Relaxed structures: In3GaSe4

A uniaxial stress strained In3GaSe4 along [0001]. Positive strain is tensile. The atoms and the rest of the lattice relaxed, so that the only stress is the imposed one.

In3GaSe4 (P3m1), -1% uniaxial strain along [0001], relaxed in PBE+D3(BJ) (VASP):
{"group": "P3m1", "cell": {"a": 3.968, "c": 16.433}, "sites": [["Ga", "1a", 0, 0, 0.6657], ["In", "1a", 0, 0, 0.8252], ["In", "1c", "2/3", "1/3", 0.1664], ["In", "1c", "2/3", "1/3", 0.3358], ["Se", "1a", 0, 0, 0.0861], ["Se", "1a", 0, 0, 0.4163], ["Se", "1c", "2/3", "1/3", 0.5991], ["Se", "1c", "2/3", "1/3", 0.9055]]}

In3GaSe4 (P3m1), -0.5% uniaxial strain along [0001], relaxed in PBE+D3(BJ) (VASP):
{"group": "P3m1", "cell": {"a": 3.965, "c": 16.516}, "sites": [["Ga", "1a", 0, 0, 0.666], ["In", "1a", 0, 0, 0.8249], ["In", "1c", "2/3", "1/3", 0.1667], ["In", "1c", "2/3", "1/3", 0.3355], ["Se", "1a", 0, 0, 0.0866], ["Se", "1a", 0, 0, 0.4157], ["Se", "1c", "2/3", "1/3", 0.5996], ["Se", "1c", "2/3", "1/3", 0.905]]}

In3GaSe4 (P3m1), +0.5% uniaxial strain along [0001], relaxed in PBE+D3(BJ) (VASP):
{"group": "P3m1", "cell": {"a": 3.96, "c": 16.682}, "sites": [["Ga", "1a", 0, 0, 0.6667], ["In", "1a", 0, 0, 0.8243], ["In", "1c", "2/3", "1/3", 0.1675], ["In", "1c", "2/3", "1/3", 0.3348], ["Se", "1a", 0, 0, 0.0877], ["Se", "1a", 0, 0, 0.4147], ["Se", "1c", "2/3", "1/3", 0.6005], ["Se", "1c", "2/3", "1/3", 0.9039]]}

In3GaSe4 (P3m1), +1% uniaxial strain along [0001], relaxed in PBE+D3(BJ) (VASP):
{"group": "P3m1", "cell": {"a": 3.958, "c": 16.765}, "sites": [["Ga", "1a", 0, 0, 0.667], ["In", "1a", 0, 0, 0.824], ["In", "1c", "2/3", "1/3", 0.1678], ["In", "1c", "2/3", "1/3", 0.3345], ["Se", "1a", 0, 0, 0.0883], ["Se", "1a", 0, 0, 0.4141], ["Se", "1c", "2/3", "1/3", 0.601], ["Se", "1c", "2/3", "1/3", 0.9033]]}

In3GaSe4 (P3m1), +1% uniaxial strain along [0001], other dimensions held, relaxed in PBE+D3(BJ) (VASP):
{"group": "P3m1", "cell": {"a": 3.963, "c": 16.765}, "sites": [["Ga", "1a", 0, 0, 0.667], ["In", "1a", 0, 0, 0.824], ["In", "1c", "2/3", "1/3", 0.1677], ["In", "1c", "2/3", "1/3", 0.3345], ["Se", "1a", 0, 0, 0.0884], ["Se", "1a", 0, 0, 0.4139], ["Se", "1c", "2/3", "1/3", 0.6012], ["Se", "1c", "2/3", "1/3", 0.9032]]}
